Relaxed structures: Zr2GeSi3

In Zr2GeSi3, every Ge atom was replaced by Ga, Sb or Pb. Each began in the structure of Zr2GeSi3, and the atoms and the lattice relaxed within its symmetry.

Zr2SbSi3 (C2/m), held on the lattice of Zr2GeSi3, relaxed in PBE (Quantum ESPRESSO):
{"group": "C2/m", "cell": {"a": 14.88, "b": 3.732, "c": 7.435, "beta": 90.01}, "sites": [["Sb", "4i", 0.2488, 0.5, 0.3537], ["Si", "4i", 0.051, 0.5, 0.1262], ["Si", "4i", 0.0521, 0.5, 0.627], ["Si", "4i", 0.2475, 0.5, 0.8986], ["Zr", "4i", 0.0987, 0, 0.3743], ["Zr", "4i", 0.1019, 0, 0.8839]]}
